Hg2AsCl (R3m)

The starting structure is that of CdTe (F-43m), with Cd replaced by Hg and Te replaced by equal parts of As and Cl in one ordered arrangement.

We optimised the atoms and lattice with plane-wave PBEsol in Quantum ESPRESSO, keeping the symmetry. For comparison we relaxed it with the machine-learned potential PET-MAD-S 1.6.

Computing times, on virtual CPUs of a shared server
Method | k-points | One run
PBEsol (Quantum ESPRESSO) | 10×10×10 | 2.1 min on 4 CPUs
r2SCAN+D3(BJ) (VASP) | 10×10×10 | not given
PET-MAD-S 1.6 | n/a | under 1 s on 1 CPU
One run is the wall time to compute the 4-atom cell from scratch, at fixed geometry with those k-points, plus any analysis of its bands, orbitals and charges, which differs between methods.

A machine-learned potential finds that this structure, once disturbed, distorts and gains at least 50 meV per atom. The density of states is a broadened average over interpolated bands, and can be 20% or more from the value at the Fermi level itself. The Fermi velocity is from interpolated bands, which at times puts it 10 to 20% too low.

data_Hg2AsCl
_symmetry_space_group_name_H-M 'R3m'
_symmetry_Int_Tables_number 160
_cell_length_a 4.445
_cell_length_b 4.445
_cell_length_c 20.928
_cell_angle_alpha 90
_cell_angle_beta 90
_cell_angle_gamma 120
loop_
_atom_site_label
_atom_site_fract_x
_atom_site_fract_y
_atom_site_fract_z
Cl1 0 0 0.3773
As1 0 0 0.8646
Hg1 0 0 0.9854
Hg2 0 0 0.5228

Property | PBEsol | PET-MAD-S 1.6
Formation energy (eV/atom) | −0.146 | −0.231
Volume per atom (Å³) | 29.84 | 30.36
Density of states at E_F (states/eV per atom) | 0.17 | n/a
Mean Fermi velocity (10⁵ m/s) | 3.3 | n/a

It has no band gap in PBEsol. With 13×13×13 k-points in place of 10×10×10, PBEsol gives a mean Fermi velocity of 3.9 × 10⁵ m/s. Local-orbital RPBE in the program SIESTA disagrees on the volume per atom, giving 34.78 Å³.

At 0 K, PET-MAD-S 1.6 finds a vibration that is very soft or unstable.